Relaxed structures: MnIn

A uniaxial stress strained MnIn along [11-20]. Positive strain is tensile. The atoms and the rest of the lattice relaxed, so that the only stress is the imposed one.

MnIn (P6/mmm), spin-polarized, relaxed in HSE12:
{"group": "P6/mmm", "cell": {"a": 5.799, "c": 4.788}, "sites": [["In", "1a", 0, 0, 0], ["In", "2d", "1/3", "2/3", 0.5], ["Mn", "3f", 0, 0.5, 0]]}

MnIn (P6/mmm), -2% uniaxial strain along [11-20], spin-polarized, relaxed in r2SCAN:
{"group": "Cmmm", "cell": {"a": 5.495, "b": 9.762, "c": 4.711}, "sites": [["In", "2a", 0, 0, 0], ["In", "4j", 0, 0.3358, 0.5], ["Mn", "2b", 0, 0.5, 0], ["Mn", "4e", 0.25, 0.25, 0]]}

MnIn (P6/mmm), -2% uniaxial strain along [11-20], spin-polarized, relaxed in PBEsol:
{"group": "Cmmm", "cell": {"a": 5.253, "b": 9.4, "c": 4.553}, "sites": [["In", "2a", 0, 0, 0], ["In", "4j", 0, 0.338, 0.5], ["Mn", "2b", 0, 0.5, 0], ["Mn", "4e", 0.25, 0.25, 0]]}

MnIn (P6/mmm), -2% uniaxial strain along [11-20], spin-polarized, relaxed in HSE06:
{"group": "Cmmm", "cell": {"a": 5.62, "b": 9.99, "c": 4.799}, "sites": [["In", "2a", 0, 0, 0], ["In", "4j", 0, 0.337, 0.5], ["Mn", "2b", 0, 0.5, 0], ["Mn", "4e", 0.25, 0.25, 0]]}

MnIn (P6/mmm), -1% uniaxial strain along [11-20], spin-polarized, relaxed in r2SCAN:
{"group": "Cmmm", "cell": {"a": 5.551, "b": 9.737, "c": 4.704}, "sites": [["In", "2a", 0, 0, 0], ["In", "4j", 0, 0.3346, 0.5], ["Mn", "2b", 0, 0.5, 0], ["Mn", "4e", 0.25, 0.25, 0]]}

MnIn (P6/mmm), -1% uniaxial strain along [11-20], spin-polarized, relaxed in PBEsol:
{"group": "Cmmm", "cell": {"a": 5.306, "b": 9.345, "c": 4.55}, "sites": [["In", "2a", 0, 0, 0], ["In", "4j", 0, 0.3358, 0.5], ["Mn", "2b", 0, 0.5, 0], ["Mn", "4e", 0.25, 0.25, 0]]}

MnIn (P6/mmm), -1% uniaxial strain along [11-20], spin-polarized, relaxed in HSE06:
{"group": "Cmmm", "cell": {"a": 5.677, "b": 9.961, "c": 4.794}, "sites": [["In", "2a", 0, 0, 0], ["In", "4j", 0, 0.3349, 0.5], ["Mn", "2b", 0, 0.5, 0], ["Mn", "4e", 0.25, 0.25, 0]]}

MnIn (P6/mmm), +1% uniaxial strain along [11-20], spin-polarized, relaxed in r2SCAN:
{"group": "Cmmm", "cell": {"a": 5.663, "b": 9.686, "c": 4.69}, "sites": [["In", "2a", 0, 0, 0], ["In", "4j", 0, 0.3321, 0.5], ["Mn", "2b", 0, 0.5, 0], ["Mn", "4e", 0.25, 0.25, 0]]}

MnIn (P6/mmm), +1% uniaxial strain along [11-20], spin-polarized, relaxed in PBEsol:
{"group": "Cmmm", "cell": {"a": 5.413, "b": 9.22, "c": 4.544}, "sites": [["In", "2a", 0, 0, 0], ["In", "4j", 0, 0.3306, 0.5], ["Mn", "2b", 0, 0.5, 0], ["Mn", "4e", 0.25, 0.25, 0]]}

MnIn (P6/mmm), +1% uniaxial strain along [11-20], spin-polarized, relaxed in HSE06:
{"group": "Cmmm", "cell": {"a": 5.792, "b": 9.905, "c": 4.782}, "sites": [["In", "2a", 0, 0, 0], ["In", "4j", 0, 0.3318, 0.5], ["Mn", "2b", 0, 0.5, 0], ["Mn", "4e", 0.25, 0.25, 0]]}

MnIn (P6/mmm), +2% uniaxial strain along [11-20], spin-polarized, relaxed in r2SCAN:
{"group": "Cmmm", "cell": {"a": 5.719, "b": 9.66, "c": 4.684}, "sites": [["In", "2a", 0, 0, 0], ["In", "4j", 0, 0.3309, 0.5], ["Mn", "2b", 0, 0.5, 0], ["Mn", "4e", 0.25, 0.25, 0]]}

MnIn (P6/mmm), +2% uniaxial strain along [11-20], spin-polarized, relaxed in PBEsol:
{"group": "Cmmm", "cell": {"a": 5.467, "b": 9.163, "c": 4.54}, "sites": [["In", "2a", 0, 0, 0], ["In", "4j", 0, 0.3279, 0.5], ["Mn", "2b", 0, 0.5, 0], ["Mn", "4e", 0.25, 0.25, 0]]}

MnIn (P6/mmm), +2% uniaxial strain along [11-20], spin-polarized, relaxed in HSE06:
{"group": "Cmmm", "cell": {"a": 5.849, "b": 9.871, "c": 4.776}, "sites": [["In", "2a", 0, 0, 0], ["In", "4j", 0, 0.3294, 0.5], ["Mn", "2b", 0, 0.5, 0], ["Mn", "4e", 0.25, 0.25, 0]]}

MnIn (P6/mmm), +2% uniaxial strain along [11-20], spin-polarized, relaxed in HSE12:
{"group": "Cmmm", "cell": {"a": 5.915, "b": 9.956, "c": 4.78}, "sites": [["In", "2a", 0, 0, 0], ["In", "4j", 0, 0.3283, 0.5], ["Mn", "2b", 0, 0.5, 0], ["Mn", "4e", 0.25, 0.25, 0]]}

MnIn (P6/mmm), +2% uniaxial strain along [11-20], other dimensions held, spin-polarized, relaxed in r2SCAN:
{"group": "Cmmm", "cell": {"a": 5.719, "b": 9.712, "c": 4.697}, "sites": [["In", "2a", 0, 0, 0], ["In", "4j", 0, 0.3315, 0.5], ["Mn", "2b", 0, 0.5, 0], ["Mn", "4e", 0.25, 0.25, 0]]}

MnIn (P6/mmm), +2% uniaxial strain along [11-20], other dimensions held, spin-polarized, relaxed in PBEsol:
{"group": "Cmmm", "cell": {"a": 5.467, "b": 9.283, "c": 4.547}, "sites": [["In", "2a", 0, 0, 0], ["In", "4j", 0, 0.3302, 0.5], ["Mn", "2b", 0, 0.5, 0], ["Mn", "4e", 0.25, 0.25, 0]]}

MnIn (P6/mmm), +2% uniaxial strain along [11-20], other dimensions held, spin-polarized, relaxed in HSE06:
{"group": "Cmmm", "cell": {"a": 5.849, "b": 9.932, "c": 4.788}, "sites": [["In", "2a", 0, 0, 0], ["In", "4j", 0, 0.3303, 0.5], ["Mn", "2b", 0, 0.5, 0], ["Mn", "4e", 0.25, 0.25, 0]]}
